Relaxed structures: Zr2Sn3S3Se7

One point defect at a time was put into Zr2Sn3S3Se7: Se vacancy (site 4 of 7); Sn vacancy (site 1 of 3). The perfect cell has 30 atoms. Its lattice was held, and the atoms relaxed.

Zr2Sn3S3Se7 (P1), relaxed in r2SCAN+D3(BJ):
30
Lattice="0 7.5154 0 2.1337 0 -8.6231 -11.7928 -1.8789 0.1302" pbc="T T T"
Sn 2.12 0 -8.622
Sn 2.12 3.758 -8.622
Se -6.949 1.879 -8.415
Se -6.949 5.637 -8.415
S -3.237 1.879 -6.96
S -3.237 5.637 -6.96
Sn -0.601 1.879 -6.848
Sn -0.601 5.637 -6.848
Se -9.697 0 -6.591
Se -9.697 3.758 -6.591
Se -6.17 0 -5.281
Se -6.17 3.758 -5.281
Zr -3.468 0 -5.236
Zr -3.468 3.758 -5.236
Se -0.74 0 -4.942
Se -0.74 3.758 -4.942
Se -8.987 1.879 -3.587
Se -8.987 5.637 -3.587
Sn -6.144 1.879 -3.335
Se -3.456 1.879 -3.273
Sn -6.144 5.636 -3.335
Se -3.456 5.636 -3.273
S 0.036 1.879 -1.778
S 0.036 5.637 -1.778
Zr -9.175 0 -1.734
Zr -9.175 3.758 -1.734
Se -6.382 0 -1.467
Se -6.382 3.758 -1.467
S -2.632 0 -0.006
S -2.632 3.758 -0.006

Zr2Sn3S3Se7 (started in P1), relaxed in rVV10 (doubtful: it relaxed to a cell whose proportions differ from the given one's by over 8%):
{"group": "Cm", "cell": {"a": 24.042, "b": 3.808, "c": 8.932, "beta": 106.82}, "sites": [["S", "2a", 0.0171, 0.5, 0.2135], ["S", "2a", 0.1139, 0, 0.0112], ["S", "2a", 0.214, 0.5, 0.8194], ["Se", "2a", 0.0851, 0, 0.57], ["Se", "2a", 0.1775, 0.5, 0.3839], ["Se", "2a", 0.2865, 0, 0.1664], ["Se", "2a", 0.3186, 0, 0.6243], ["Se", "2a", 0.3824, 0.5, 0.983], ["Se", "2a", 0.4231, 0.5, 0.4314], ["Se", "2a", 0.4796, 0, 0.7717], ["Sn", "2a", 0.0006, 0, 0.0012], ["Sn", "2a", 0.0967, 0.5, 0.7976], ["Sn", "2a", 0.2903, 0.5, 0.3876], ["Zr", "2a", 0.2053, 0, 0.6223], ["Zr", "2a", 0.4086, 0, 0.2165]]}

A neutral Se vacancy (site 4 of 7) in Zr2Sn3S3Se7 (P1), 30-atom cell, relaxed in r2SCAN+D3(BJ):
29
Lattice="0 7.5154 0 2.1337 0 -8.6231 -11.7928 -1.8789 0.1302" pbc="T T T"
Sn 2.112 3.753 -8.565
Sn 2.093 7.437 -8.621
Se -7.007 1.748 -8.468
Se -6.886 5.664 -8.486
S -3.256 5.633 -6.988
S -3.164 1.926 -6.934
Sn -0.602 1.887 -6.863
Sn -0.623 5.653 -6.831
Se -9.696 -0.061 -6.615
Se -9.685 3.755 -6.544
Zr -3.444 -0.024 -5.28
Se -6.111 0.125 -5.292
Se -6.118 4.113 -5.294
Zr -3.424 3.782 -5.146
Se -0.729 0.048 -4.946
Se -0.691 3.772 -4.95
Sn -6.212 2.137 -3.66
Se -8.945 1.756 -3.596
Se -9.045 5.578 -3.543
Se -3.558 1.9 -3.264
Se -3.233 5.701 -3.302
Sn -5.992 5.765 -3.072
Zr -9.529 -0.079 -1.792
S -0.155 1.81 -1.829
Zr -9.088 3.728 -1.732
S 0.091 5.563 -1.749
Se -6.413 3.385 -1.4
S -2.637 -0.043 -0.018
S -2.609 3.773 -0.009

A neutral Se vacancy (site 4 of 7) in Zr2Sn3S3Se7 (P1), 30-atom cell, relaxed in rVV10 (doubtful: it relaxed to a cell whose proportions differ from the given one's by over 8%):
29
Lattice="0 7.6163 0 2.3344 0 -8.6216 -12.0159 -1.9041 0.3494" pbc="T T T"
Se -6.792 5.783 -8.267
Se -6.934 1.802 -8.242
Sn -9.689 1.918 -8.199
S -3.136 1.931 -6.867
S -3.263 5.683 -6.937
Sn -0.491 1.914 -6.827
Sn -0.518 5.726 -6.795
Se -9.727 -0.064 -6.35
Se -9.727 3.828 -6.271
Zr -3.435 -0.061 -5.243
Se -6.144 0.078 -5.186
Se -6.152 4.135 -5.211
Zr -3.432 3.792 -5.081
Se -0.681 0.042 -4.859
Se -0.643 3.815 -4.865
Sn -6.267 2.137 -3.511
Se -9.088 1.817 -3.415
Se -9.112 5.702 -3.356
Se -3.538 1.905 -3.166
Se -3.158 5.758 -3.22
Sn -5.97 5.801 -2.926
S -0.111 1.848 -1.892
S 0.166 5.65 -1.798
Zr -9.681 -0.035 -1.588
Zr -9.2 3.842 -1.507
Se -6.495 3.413 -1.188
S -2.744 -0.043 -0.034
S -2.68 3.83 -0.025
Sn -0.084 7.546 -0.019

A neutral Sn vacancy (site 1 of 3) in Zr2Sn3S3Se7 (P1), 30-atom cell, relaxed in r2SCAN+D3(BJ):
29
Lattice="0 7.5154 0 2.1337 0 -8.6231 -11.7928 -1.8789 0.1302" pbc="T T T"
S -0.675 0.021 -8.552
S -0.558 3.728 -8.588
Se -6.954 1.824 -8.483
Sn -0.521 5.678 -6.892
Sn -0.533 1.823 -6.849
S -3.326 1.897 -6.784
S -3.201 5.658 -6.777
Se -9.669 -0.137 -6.731
Se -9.656 3.731 -6.682
Se -6.089 -0.175 -5.45
Se -6.123 3.84 -5.229
Zr -3.33 0.043 -5.072
Zr -3.292 3.771 -5.113
Se -0.676 -0.029 -4.856
Se -0.636 3.744 -4.929
Sn -6.265 1.738 -3.747
Se -8.973 1.864 -3.69
Se -8.977 5.596 -3.639
Sn -6.238 5.716 -3.265
Se -3.582 1.912 -3.149
Se -3.568 5.646 -3.111
Zr -9.284 -0.021 -1.794
S 0.112 1.881 -1.826
Zr -9.46 3.679 -1.786
S -0.04 5.613 -1.749
Se -6.427 0.308 -1.582
Se -6.686 4.169 -1.074
Sn -0.058 3.695 -0.08
Se -8.4 5.456 -0.034

A neutral Sn vacancy (site 1 of 3) in Zr2Sn3S3Se7 (P1), 30-atom cell, relaxed in rVV10 (doubtful: it relaxed to a cell whose proportions differ from the given one's by over 8%):
29
Lattice="0 7.6163 0 2.3344 0 -8.6216 -12.0159 -1.9041 0.3494" pbc="T T T"
S -0.711 0.008 -8.497
Se -6.876 1.859 -8.321
Sn -0.204 1.801 -6.806
Sn -0.304 5.755 -6.831
S -3.458 1.917 -6.676
S -3.233 5.719 -6.657
Se -9.56 -0.251 -6.51
Se -9.614 3.935 -6.472
Se -6.132 -0.189 -5.317
Zr -3.313 3.793 -5.064
Se -6.161 3.93 -5.115
Zr -3.335 0.042 -5.026
Se -0.577 3.769 -4.879
Se -0.632 -0.029 -4.743
Sn -6.319 1.781 -3.596
Se -9.118 1.889 -3.597
Se -9.11 5.673 -3.501
Sn -6.218 5.8 -3.053
Se -3.561 1.93 -3.012
Se -3.509 5.72 -2.96
S 0.159 1.909 -1.879
S -0.008 5.705 -1.832
Zr -9.438 -0.022 -1.671
Zr -9.63 3.737 -1.668
Se -6.549 0.346 -1.36
Se -6.832 4.183 -0.885
Sn 0.009 3.771 -0.081
S -2.7 3.76 0.063
Se -8.595 5.54 0.143
